Relaxed structures: Co3Sn4

In Co3Sn4, the spins of the Co atoms were started parallel, alternating in sign from one plane of Co to the next, or absent. The atoms, the lattice and the sizes of the moments relaxed in each state.

Co3Sn4 (C2/m), spins alternating (010) planes, relaxed in PBEsol (VASP):
{"group": "C2/m", "cell": {"a": 12.132, "b": 3.991, "c": 5.159, "beta": 105.8}, "sites": [["Co", "2a", 0, 0, 0], ["Co", "4i", 0.2173, 0, 0.3369], ["Sn", "4i", 0.0761, 0.5, 0.3056], ["Sn", "4i", 0.1694, 0, 0.8111]]}

Co3Sn4 (C2/m), no spin, relaxed in PBEsol (VASP):
{"group": "C2/m", "cell": {"a": 12.137, "b": 3.992, "c": 5.154, "beta": 105.72}, "sites": [["Co", "2a", 0, 0, 0], ["Co", "4i", 0.2171, 0, 0.3372], ["Sn", "4i", 0.076, 0.5, 0.3055], ["Sn", "4i", 0.1697, 0, 0.8114]]}
